Relaxed structures: InGaAlAs3

Films of InGaAlAs3 with (11-20) faces were cut to different thicknesses. Each has the bulk's composition, and bare surfaces. Indices refer to the conventional cell of the ordered crystal (P3m1). The in-plane lattice was held at the bulk's, and all atoms relaxed.

InGaAlAs3 (P3m1), relaxed in PBEsol (GPAW):
{"group": "P3m1", "cell": {"a": 4.11, "c": 10.094}, "sites": [["Al", "1b", "1/3", "2/3", 0.3269], ["As", "1a", 0, 0, 0.2511], ["As", "1b", "1/3", "2/3", 0.5694], ["As", "1c", "2/3", "1/3", 0.928], ["Ga", "1a", 0, 0, 0.0062], ["In", "1c", "2/3", "1/3", 0.6682]]}

The (11-20) surface of InGaAlAs3 (P3m1), 4.1 Å film, relaxed in r2SCAN (VASP):
12
Lattice="10.1066 0 0 0 7.118 0 0 0 15.0529" pbc="T T F"
As 4.481 1.035 6.111
As 0.857 5.697 6.322
As 7.686 3.406 6.356
Al 6.629 1.382 7.2
In 3.283 6.118 7.235
Ga 9.911 3.716 7.273
Ga 9.911 0.157 7.78
In 3.283 2.559 7.818
Al 6.629 4.941 7.852
As 0.857 2.138 8.73
As 7.686 6.965 8.697
As 4.481 4.594 8.942

The (11-20) surface of InGaAlAs3 (P3m1), 8.2 Å film, relaxed in r2SCAN (VASP):
24
Lattice="10.1066 0 0 0 7.118 0 0 0 19.1587" pbc="T T F"
As 4.386 1.243 6.041
As 0.664 5.919 6.334
As 7.573 3.556 6.366
In 3.229 6.171 6.854
Al 6.614 1.408 7.008
Ga 9.879 3.77 7.065
In 3.477 2.25 8.325
Al 6.867 4.626 8.465
Ga 0.015 6.986 8.467
As 0.831 2.229 8.612
As 4.416 4.668 8.605
As 7.636 7 8.613
As 7.636 3.441 10.546
As 0.831 5.788 10.546
As 4.416 1.109 10.554
Al 6.867 1.067 10.693
Ga 0.015 3.427 10.692
In 3.477 5.809 10.834
Ga 9.879 0.211 12.093
Al 6.614 4.967 12.15
In 3.229 2.612 12.304
As 0.664 2.36 12.824
As 7.573 7.115 12.793
As 4.386 4.802 13.118
